Cubic MgZn7Ge4 from first principles

MgZn7Ge4 was derived from Mg2Ge (Fm-3m) by replacing 87.5% of the Mg by Zn in an ordered pattern.

How was it computed?
The geometry is from r2SCAN (our DFT code, 500 eV cutoff) under symmetry constraints. Values from the hybrid HSE06 (our DFT code) and PBEsol (our DFT code) follow a separate relaxation.

Computing times, on virtual CPUs of a shared AMD EPYC server
Method | k-points | One run
r2SCAN (our DFT code) | 5×5×5 | 32 s on 1 CPU
PBEsol (our DFT code) | 5×5×5 | 26 s on 1 CPU
N12-SX (VASP) | 3×3×3 | not given
HSE06 (our DFT code) | 5×5×5 | 67 s on 6 CPUs
One run is the wall time to compute the 12-atom cell from scratch, at fixed geometry with those k-points, plus any analysis of its bands, orbitals and charges, which differs between methods.

HSE06 tends to make a metal's bands too wide and its moments too large, so a GGA is often nearer to measurement. The density of states is a broadened average over interpolated bands, and can be 20% or more from the value at the Fermi level itself.

Where are the atoms?
The crystal is cubic (P-43m). Its primitive cell in extended XYZ format, in Å:
12
Lattice="0 0 -6.0064 0 -6.0064 0 -6.0064 0 0" pbc="T T T"
Zn -4.505 -4.505 -4.505
Zn -1.502 -1.502 -4.505
Zn -1.502 -4.505 -1.502
Zn -4.505 -1.502 -1.502
Zn -1.502 -1.502 -1.502
Zn -4.505 -4.505 -1.502
Zn -1.502 -4.505 -4.505
Mg -4.505 -1.502 -4.505
Ge -0.025 -5.982 -0.025
Ge -2.978 -3.028 -0.025
Ge -2.978 -5.982 -2.978
Ge -0.025 -3.028 -2.978

What does the calculation predict?
Formation energy (eV/atom): r2SCAN gives 0.033, HSE06 gives 0.020, PBEsol gives 0.054
Volume per atom (Å³): r2SCAN gives 18.06, HSE06 gives 18.57, PBEsol gives 17.90
Bulk modulus (GPa): HSE06 gives 66, PBEsol gives 69
Density of states within 0.4 eV of E_F (states/eV per atom): r2SCAN gives 0.17, HSE06 gives 0.14, PBEsol gives 0.22

It has no band gap in r2SCAN, and the states at the Fermi level are mainly Ge p and Zn s. It has none in HSE06 either.

What is known of its stability?
At 0 K, r2SCAN finds it unstable, with imaginary vibration at the zone centre (down to 41i cm⁻¹). In r2SCAN it is unstable against its elements.